Relaxed structures: NiO

In NiO, one Ni atom in 16 was replaced by Zn, In or Sb. All runs used one cell of 32 atoms, in which the atoms and the lattice relaxed.

Zn substituting for Ni in NiO (Fm-3m), 1 in 16, spin-polarized, not the ground state, relaxed in r2SCAN (VASP):
{"group": "Im-3m", "cell": {"a": 8.386}, "sites": [["Ni", "6b", 0, 0, 0.5], ["Ni", "24h", 0, 0.2504, 0.2504], ["O", "8c", 0.25, 0.25, 0.25], ["O", "12d", 0, 0.25, 0.5], ["O", "12e", 0, 0, 0.2523], ["Zn", "2a", 0, 0, 0]]}

Zn substituting for Ni in NiO (Fm-3m), 1 in 16, spin-polarized, not the ground state, relaxed in PBEsol (VASP) (doubtful):
{"group": "Im-3m", "cell": {"a": 8.244}, "sites": [["Ni", "6b", 0, 0, 0.5], ["Ni", "24h", 0, 0.2511, 0.2511], ["O", "8c", 0.25, 0.25, 0.25], ["O", "12d", 0, 0.25, 0.5], ["O", "12e", 0, 0, 0.2533], ["Zn", "2a", 0, 0, 0]]}

In substituting for Ni in NiO (Fm-3m), 1 in 16, spin-polarized, not the ground state, relaxed in r2SCAN (VASP):
{"group": "Im-3m", "cell": {"a": 8.448}, "sites": [["In", "2a", 0, 0, 0], ["Ni", "6b", 0, 0, 0.5], ["Ni", "24h", 0, 0.2539, 0.2539], ["O", "8c", 0.25, 0.25, 0.25], ["O", "12d", 0, 0.25, 0.5], ["O", "12e", 0, 0, 0.2551]]}

Sb substituting for Ni in NiO (Fm-3m), 1 in 16, spin-polarized, not the ground state, relaxed in r2SCAN (VASP):
{"group": "Im-3m", "cell": {"a": 8.49}, "sites": [["Ni", "6b", 0, 0, 0.5], ["Ni", "24h", 0, 0.2549, 0.2549], ["O", "8c", 0.25, 0.25, 0.25], ["O", "12d", 0, 0.25, 0.5], ["O", "12e", 0, 0, 0.2627], ["Sb", "2a", 0, 0, 0]]}
